Relaxed structures: BiSe

Biaxial strain was applied to BiSe in the (0001) plane. Positive strain is tensile. The atoms and the rest of the lattice relaxed, so that the only stress is the imposed one.

BiSe (P-3m1), -0.8% biaxial strain in the (0001) plane, relaxed in PBE+D3(BJ) (GPAW):
{"group": "P-3m1", "cell": {"a": 4.187, "c": 22.773}, "sites": [["Bi", "2c", 0, 0, 0.1207], ["Bi", "2d", "1/3", "2/3", 0.4605], ["Bi", "2d", "1/3", "2/3", 0.714], ["Se", "2c", 0, 0, 0.3553], ["Se", "2d", "1/3", "2/3", 0.2046], ["Se", "2d", "1/3", "2/3", 0.9467]]}

BiSe (P-3m1), -2.4% biaxial strain in the (0001) plane, relaxed in PBE+D3(BJ) (GPAW):
{"group": "P-3m1", "cell": {"a": 4.119, "c": 23.267}, "sites": [["Bi", "2c", 0, 0, 0.1209], ["Bi", "2d", "1/3", "2/3", 0.4602], ["Bi", "2d", "1/3", "2/3", 0.7147], ["Se", "2c", 0, 0, 0.3548], ["Se", "2d", "1/3", "2/3", 0.2044], ["Se", "2d", "1/3", "2/3", 0.9466]]}

BiSe (P-3m1), -2.4% biaxial strain in the (0001) plane, other dimensions held, relaxed in PBE+D3(BJ) (GPAW) (doubtful):
{"group": "P-3m1", "cell": {"a": 4.119, "c": 22.558}, "sites": [["Bi", "2c", 0, 0, 0.1195], ["Bi", "2d", "1/3", "2/3", 0.4596], ["Bi", "2d", "1/3", "2/3", 0.7138], ["Se", "2c", 0, 0, 0.3571], ["Se", "2d", "1/3", "2/3", 0.204], ["Se", "2d", "1/3", "2/3", 0.9495]]}
